HgGaAl4Se8 (F-43m)

This crystal was derived from HgFeAl4S8 (F-43m; itself made from FeCr2S4 by substitution) by replacing S by Se, then replacing Fe by Ga.

Method
VASP relaxed the cell in PBEsol, with PBE PAW potentials (Al, Ga_d, Se, Hg), a 500 eV cutoff, Gaussian smearing of 0.1 eV. A copy was also relaxed with the machine-learned potential PET-OMat-S.

Computing times, on virtual CPUs of a shared server
Method | k-points | One run
PBEsol (VASP) | 5×5×5 | not given
r2SCAN (GPAW) | 5×5×5 | 12 min on 4 CPUs
PET-OMat-S | n/a | under 1 s on 1 CPU
One run is the wall time to compute the 14-atom cell from scratch, at fixed geometry with those k-points, plus any analysis of its bands, orbitals and charges, which differs between methods.

The density of states is a broadened average over interpolated bands, and can be 20% or more from the value at the Fermi level itself.

Structure
{"space_group": "F-43m (No. 216)", "abc_angstrom": [10.808, 10.808, 10.808], "angles": [90, 90, 90], "sites": [["Al", "16e", 0.1245, 0.1245, 0.1245], ["Se", "16e", 0.1109, 0.1109, 0.8891], ["Se", "16e", 0.1367, 0.1367, 0.3633], ["Ga", "4b", 0, 0, 0.5], ["Hg", "4d", 0.25, 0.25, 0.75]]}

Properties
Method | Formation energy (eV/atom) | Volume per atom (Å³) | Bulk modulus (GPa) | Density of states within 0.4 eV of E_F (states/eV per atom)
PBEsol | −0.668 | 22.55 | n/a | 0.14
PET-OMat-S | −0.659 | 23.55 | 57 | n/a

It has no band gap in PBEsol.

Stability
At 0 K, PET-OMat-S finds no imaginary vibration at the zone centre.